Relaxed structures: TaRhNiCu

In TaRhNiCu, every Rh atom was replaced by Ru or Ag. Each began in the structure of TaRhNiCu, and the atoms and the lattice relaxed within its symmetry.

TaRhNiCu (I-4m2), relaxed in optB88-vdW (VASP):
{"group": "I-4m2", "cell": {"a": 3.847, "c": 7.347}, "sites": [["Cu", "2b", 0, 0, 0.5], ["Ni", "2d", 0, 0.5, 0.75], ["Rh", "2c", 0, 0.5, 0.25], ["Ta", "2a", 0, 0, 0]]}

TaRhNiCu (I-4m2), relaxed in r2SCAN+rVV10 (our DFT code):
{"group": "I-4m2", "cell": {"a": 3.8, "c": 7.274}, "sites": [["Cu", "2b", 0, 0, 0.5], ["Ni", "2d", 0, 0.5, 0.75], ["Rh", "2c", 0, 0.5, 0.25], ["Ta", "2a", 0, 0, 0]]}

TaRhNiCu (I-4m2), relaxed in r2SCAN-L (VASP):
{"group": "I-4m2", "cell": {"a": 3.837, "c": 7.337}, "sites": [["Cu", "2b", 0, 0, 0.5], ["Ni", "2d", 0, 0.5, 0.75], ["Rh", "2c", 0, 0.5, 0.25], ["Ta", "2a", 0, 0, 0]]}

TaRuNiCu (I-4m2), relaxed in PBEsol (our DFT code):
{"group": "I-4m2", "cell": {"a": 3.841, "c": 7.145}, "sites": [["Cu", "2b", 0, 0, 0.5], ["Ni", "2d", 0, 0.5, 0.75], ["Ru", "2c", 0, 0.5, 0.25], ["Ta", "2a", 0, 0, 0]]}

TaRuNiCu (I-4m2), relaxed in optB88-vdW (VASP):
{"group": "I-4m2", "cell": {"a": 3.904, "c": 7.175}, "sites": [["Cu", "2b", 0, 0, 0.5], ["Ni", "2d", 0, 0.5, 0.75], ["Ru", "2c", 0, 0.5, 0.25], ["Ta", "2a", 0, 0, 0]]}

TaRuNiCu (I-4m2), relaxed in r2SCAN+rVV10 (our DFT code):
{"group": "I-4m2", "cell": {"a": 3.863, "c": 7.089}, "sites": [["Cu", "2b", 0, 0, 0.5], ["Ni", "2d", 0, 0.5, 0.75], ["Ru", "2c", 0, 0.5, 0.25], ["Ta", "2a", 0, 0, 0]]}

TaRuNiCu (I-4m2), relaxed in r2SCAN-L (VASP):
{"group": "I-4m2", "cell": {"a": 3.9, "c": 7.147}, "sites": [["Cu", "2b", 0, 0, 0.5], ["Ni", "2d", 0, 0.5, 0.75], ["Ru", "2c", 0, 0.5, 0.25], ["Ta", "2a", 0, 0, 0]]}

TaAgNiCu (I-4m2), relaxed in PBEsol (our DFT code):
{"group": "I-4m2", "cell": {"a": 3.872, "c": 7.431}, "sites": [["Ag", "2c", 0, 0.5, 0.25], ["Cu", "2b", 0, 0, 0.5], ["Ni", "2d", 0, 0.5, 0.75], ["Ta", "2a", 0, 0, 0]]}

TaAgNiCu (I-4m2), relaxed in optB88-vdW (VASP):
{"group": "I-4m2", "cell": {"a": 3.94, "c": 7.475}, "sites": [["Ag", "2c", 0, 0.5, 0.25], ["Cu", "2b", 0, 0, 0.5], ["Ni", "2d", 0, 0.5, 0.75], ["Ta", "2a", 0, 0, 0]]}

TaAgNiCu (I-4m2), relaxed in r2SCAN+rVV10 (our DFT code):
{"group": "I-4m2", "cell": {"a": 3.879, "c": 7.43}, "sites": [["Ag", "2c", 0, 0.5, 0.25], ["Cu", "2b", 0, 0, 0.5], ["Ni", "2d", 0, 0.5, 0.75], ["Ta", "2a", 0, 0, 0]]}

TaAgNiCu (I-4m2), relaxed in r2SCAN-L (VASP):
{"group": "I-4m2", "cell": {"a": 3.915, "c": 7.511}, "sites": [["Ag", "2c", 0, 0.5, 0.25], ["Cu", "2b", 0, 0, 0.5], ["Ni", "2d", 0, 0.5, 0.75], ["Ta", "2a", 0, 0, 0]]}

TaAgNiCu (I-4m2), held on the lattice of TaRhNiCu, spin-polarized, relaxed in r2SCAN (our DFT code):
{"group": "I-4m2", "cell": {"a": 3.814, "c": 7.287}, "sites": [["Ag", "2c", 0, 0.5, 0.25], ["Cu", "2b", 0, 0, 0.5], ["Ni", "2d", 0, 0.5, 0.75], ["Ta", "2a", 0, 0, 0]]}

TaAgNiCu (I-4m2), held on the lattice of TaRhNiCu, spin-polarized, relaxed in PBEsol (our DFT code):
{"group": "I-4m2", "cell": {"a": 3.792, "c": 7.286}, "sites": [["Ag", "2c", 0, 0.5, 0.25], ["Cu", "2b", 0, 0, 0.5], ["Ni", "2d", 0, 0.5, 0.75], ["Ta", "2a", 0, 0, 0]]}

TaAgNiCu (I-4m2), held on the lattice of TaRhNiCu, spin-polarized, relaxed in optB88-vdW (VASP):
{"group": "I-4m2", "cell": {"a": 3.847, "c": 7.347}, "sites": [["Ag", "2c", 0, 0.5, 0.25], ["Cu", "2b", 0, 0, 0.5], ["Ni", "2d", 0, 0.5, 0.75], ["Ta", "2a", 0, 0, 0]]}

TaAgNiCu (I-4m2), held on the lattice of TaRhNiCu, spin-polarized, relaxed in r2SCAN+rVV10 (our DFT code):
{"group": "I-4m2", "cell": {"a": 3.8, "c": 7.274}, "sites": [["Ag", "2c", 0, 0.5, 0.25], ["Cu", "2b", 0, 0, 0.5], ["Ni", "2d", 0, 0.5, 0.75], ["Ta", "2a", 0, 0, 0]]}

TaAgNiCu (I-4m2), held on the lattice of TaRhNiCu, spin-polarized, relaxed in r2SCAN-L (VASP):
{"group": "I-4m2", "cell": {"a": 3.837, "c": 7.337}, "sites": [["Ag", "2c", 0, 0.5, 0.25], ["Cu", "2b", 0, 0, 0.5], ["Ni", "2d", 0, 0.5, 0.75], ["Ta", "2a", 0, 0, 0]]}
